Relaxed structures: BN

One point defect at a time was put into BN: B vacancy; N vacancy; Li interstitial. The perfect cell has 24 atoms. Its lattice was held, and the atoms relaxed.

A neutral Li interstitial in BN (Fmm2), 24-atom cell, relaxed in rev-vdW-DF2 (VASP):
25
Lattice="0 -6.5577 0 -3.7686 3.2789 4.3445 -3.7686 3.2789 -4.3445" pbc="T T T"
N -3.767 0.04 -3.616
B -2.528 -3.437 -2.162
B -3.771 0.032 -2.176
B -5.025 3.233 -2.174
N -5.025 -0.064 -1.455
N -1.256 -3.341 -1.442
N -2.515 0.09 -1.436
N -6.276 3.223 -1.439
N -3.774 3.223 -1.439
B -1.256 -3.27 0.003
B -3.763 -3.221 -0.007
B -5.025 -0.145 -0.028
B -2.508 -0.006 0
B -0.004 -0.006 0
B -6.286 3.337 -0.007
N -2.514 -3.239 0.729
N -6.276 -0.091 0.734
N -3.774 -0.091 0.734
N -1.256 -0.012 0.733
N -5.025 3.41 0.738
Li -5.025 1.52 1.366
B -2.51 -3.247 2.169
B -3.753 -0.158 2.182
B -5.025 3.528 2.19
N -3.766 -3.188 2.909
